Relaxed structures: TaMo2Se2Te4

In TaMo2Se2Te4, every Ta atom was replaced by Nb or Re. Each began in the structure of TaMo2Se2Te4, and the atoms and the lattice relaxed within its symmetry.

TaMo2Se2Te4 (P3m1), relaxed in rVV10 (VASP):
{"group": "P3m1", "cell": {"a": 3.566, "c": 21.263}, "sites": [["Mo", "1a", 0, 0, 0.3473], ["Mo", "1b", "1/3", "2/3", 0.6825], ["Se", "1b", "1/3", "2/3", 0.0815], ["Se", "1b", "1/3", "2/3", 0.9237], ["Ta", "1a", 0, 0, 0.0028], ["Te", "1a", 0, 0, 0.596], ["Te", "1a", 0, 0, 0.7694], ["Te", "1b", "1/3", "2/3", 0.2605], ["Te", "1b", "1/3", "2/3", 0.4339]]}

TaMo2Se2Te4 (P3m1), relaxed in LDA (our DFT code):
{"group": "P3m1", "cell": {"a": 3.444, "c": 20.669}, "sites": [["Mo", "1a", 0, 0, 0.3519], ["Mo", "1b", "1/3", "2/3", 0.6815], ["Se", "1b", "1/3", "2/3", 0.0785], ["Se", "1b", "1/3", "2/3", 0.9196], ["Ta", "1a", 0, 0, 0.999], ["Te", "1a", 0, 0, 0.5944], ["Te", "1a", 0, 0, 0.7692], ["Te", "1b", "1/3", "2/3", 0.2644], ["Te", "1b", "1/3", "2/3", 0.4391]]}

TaMo2Se2Te4 (P3m1), relaxed in rev-vdW-DF2 (CP2K):
{"group": "P3m1", "cell": {"a": 3.539, "c": 21.327}, "sites": [["Mo", "1a", 0, 0, 0.3477], ["Mo", "1b", "1/3", "2/3", 0.6829], ["Se", "1b", "1/3", "2/3", 0.0796], ["Se", "1b", "1/3", "2/3", 0.9241], ["Ta", "1a", 0, 0, 0.0019], ["Te", "1a", 0, 0, 0.5967], ["Te", "1a", 0, 0, 0.7694], ["Te", "1b", "1/3", "2/3", 0.2613], ["Te", "1b", "1/3", "2/3", 0.434]]}

NbMo2Se2Te4 (P3m1), relaxed in rVV10 (VASP):
{"group": "P3m1", "cell": {"a": 3.57, "c": 21.177}, "sites": [["Mo", "1a", 0, 0, 0.3466], ["Mo", "1b", "1/3", "2/3", 0.6831], ["Nb", "1a", 0, 0, 0.0029], ["Se", "1b", "1/3", "2/3", 0.0819], ["Se", "1b", "1/3", "2/3", 0.9235], ["Te", "1a", 0, 0, 0.5963], ["Te", "1a", 0, 0, 0.7702], ["Te", "1b", "1/3", "2/3", 0.2596], ["Te", "1b", "1/3", "2/3", 0.4335]]}

NbMo2Se2Te4 (P3m1), relaxed in LDA (our DFT code):
{"group": "P3m1", "cell": {"a": 3.448, "c": 20.557}, "sites": [["Mo", "1a", 0, 0, 0.3513], ["Mo", "1b", "1/3", "2/3", 0.682], ["Nb", "1a", 0, 0, 0.9992], ["Se", "1b", "1/3", "2/3", 0.0791], ["Se", "1b", "1/3", "2/3", 0.9191], ["Te", "1a", 0, 0, 0.5945], ["Te", "1a", 0, 0, 0.7701], ["Te", "1b", "1/3", "2/3", 0.2634], ["Te", "1b", "1/3", "2/3", 0.4389]]}

NbMo2Se2Te4 (P3m1), relaxed in rev-vdW-DF2 (CP2K):
{"group": "P3m1", "cell": {"a": 3.549, "c": 21.229}, "sites": [["Mo", "1a", 0, 0, 0.3473], ["Mo", "1b", "1/3", "2/3", 0.6834], ["Nb", "1a", 0, 0, 0.0019], ["Se", "1b", "1/3", "2/3", 0.0802], ["Se", "1b", "1/3", "2/3", 0.9232], ["Te", "1a", 0, 0, 0.5969], ["Te", "1a", 0, 0, 0.7701], ["Te", "1b", "1/3", "2/3", 0.2607], ["Te", "1b", "1/3", "2/3", 0.4339]]}
